Relaxed structures: TiPdSn

In TiPdSn, a fraction x of the Ti atoms was replaced by Zr. Every composition used one cell of 12 atoms with 4 of these sites, and the atoms and the lattice relaxed.

ZrTi3Pd4Sn4 (P-43m), relaxed in PBEsol (VASP):
{"group": "P-43m", "cell": {"a": 6.179}, "sites": [["Pd", "4e", 0.2534, 0.2534, 0.7466], ["Sn", "1b", 0.5, 0.5, 0.5], ["Sn", "3d", 0, 0, 0.5], ["Ti", "3c", 0, 0.5, 0.5], ["Zr", "1a", 0, 0, 0]]}

ZrTiPd2Sn2 (P-4m2), relaxed in r2SCAN (VASP):
{"group": "P-4m2", "cell": {"a": 4.436, "c": 6.275}, "sites": [["Pd", "2g", 0, 0.5, 0.2574], ["Sn", "1b", 0.5, 0.5, 0], ["Sn", "1d", 0, 0, 0.5], ["Ti", "1c", 0.5, 0.5, 0.5], ["Zr", "1a", 0, 0, 0]]}

Zr3TiPd4Sn4 (P-43m), relaxed in PBEsol (VASP):
{"group": "P-43m", "cell": {"a": 6.269}, "sites": [["Pd", "4e", 0.2538, 0.2538, 0.2538], ["Sn", "1a", 0, 0, 0], ["Sn", "3c", 0, 0.5, 0.5], ["Ti", "1b", 0.5, 0.5, 0.5], ["Zr", "3d", 0, 0, 0.5]]}
